Relaxed structures: BaSr

In BaSr, one Ba atom in 16 was replaced by Na, K or Eu. All runs used one cell of 32 atoms, in which the atoms and the lattice relaxed.

Na substituting for Ba in BaSr (Pm-3m), 1 in 16, relaxed in PBE:
{"group": "Fm-3m", "cell": {"a": 19.542}, "sites": [["Ba", "4a", 0, 0, 0], ["Ba", "8c", 0.25, 0.25, 0.25], ["Ba", "24d", 0, 0.25, 0.25], ["Ba", "24e", 0, 0, 0.2471], ["Na", "4b", 0, 0, 0.5], ["Sr", "32f", 0.1216, 0.1216, 0.3784], ["Sr", "32f", 0.1251, 0.1251, 0.1251]]}

K substituting for Ba in BaSr (Pm-3m), 1 in 16, relaxed in PBE:
{"group": "Fm-3m", "cell": {"a": 19.636}, "sites": [["Ba", "4a", 0, 0, 0], ["Ba", "8c", 0.25, 0.25, 0.25], ["Ba", "24d", 0, 0.25, 0.25], ["Ba", "24e", 0, 0, 0.2475], ["K", "4b", 0, 0, 0.5], ["Sr", "32f", 0.1251, 0.1251, 0.3749], ["Sr", "32f", 0.1257, 0.1257, 0.1257]]}

Eu substituting for Ba in BaSr (Pm-3m), 1 in 16, spin-polarized, relaxed in PBE:
{"group": "Fm-3m", "cell": {"a": 19.535}, "sites": [["Ba", "4a", 0, 0, 0], ["Ba", "8c", 0.25, 0.25, 0.25], ["Ba", "24d", 0, 0.25, 0.25], ["Ba", "24e", 0, 0, 0.2505], ["Eu", "4b", 0, 0, 0.5], ["Sr", "32f", 0.1225, 0.1225, 0.3775], ["Sr", "32f", 0.1244, 0.1244, 0.1244]]}
